Crystal record: CaMg5Ag2 (Immm)

The starting structure is a calculated one from the Alexandria database (agm003475981).

Method
The geometry is from r2SCAN (our DFT code, 500 eV cutoff) under symmetry constraints. Values from PBEsol (our DFT code) and the machine-learned potential PET-OMat-S follow a separate relaxation.

Computing times, on virtual CPUs of a shared AMD EPYC server
Method | k-points | One run
r2SCAN (our DFT code) | 11×11×11 | 2 min on 2 CPUs
r2SCAN (VASP) | 11×11×11 | not given
PBEsol (our DFT code) | 11×11×11 | 2.5 min on 1 CPU
rMS-RPBEl (VASP) | 11×11×11 | not given
r2SCAN+SOC (our DFT code) | 11×11×11 | 93 s on 6 CPUs
HSE06 (our DFT code) | 10×10×10 | 64 s on 16 CPUs
PET-OMat-S | n/a | under 1 s on 1 CPU
One run is the wall time to compute the 8-atom cell from scratch, at fixed geometry with those k-points, plus any analysis of its bands, orbitals and charges, which differs between methods.

The density of states is a broadened average over interpolated bands, and can be 20% or more from the value at the Fermi level itself.

Structure
The crystal is orthorhombic (Immm). Its primitive cell in POSCAR format:
CaMg5Ag2
1.0
-1.9136 4.3632 5.5008
1.9136 -4.3632 5.5008
1.9136 4.3632 -5.5008
Mg Ca Ag
5 1 2
Direct
0.5 0 0.5
0.5493 0.3515 0.1978
0.4507 0.6485 0.8022
0.1536 0.3515 0.8022
0.8464 0.6485 0.1978
0 0 0
0.2385 0.7385 0.5
0.7615 0.2615 0.5

Properties
Property | Method and value
Formation energy (eV/atom) | r2SCAN gives −0.133, PBEsol gives −0.152, PET-OMat-S gives −0.164
Volume per atom (Å³) | r2SCAN gives 22.96, PBEsol gives 22.57, PET-OMat-S gives 23.28
Bulk modulus (GPa) | PBEsol gives 40, PET-OMat-S gives 37
Density of states at E_F (states/eV per atom) | r2SCAN gives 0.47, PBEsol gives 0.49
Highest phonon at Γ (cm⁻¹) | PBEsol gives 271, PET-OMat-S gives 258

It has no band gap in r2SCAN. It has none in HSE06 either.

Stability
At 0 K, PET-OMat-S finds a vibration that is very soft or unstable.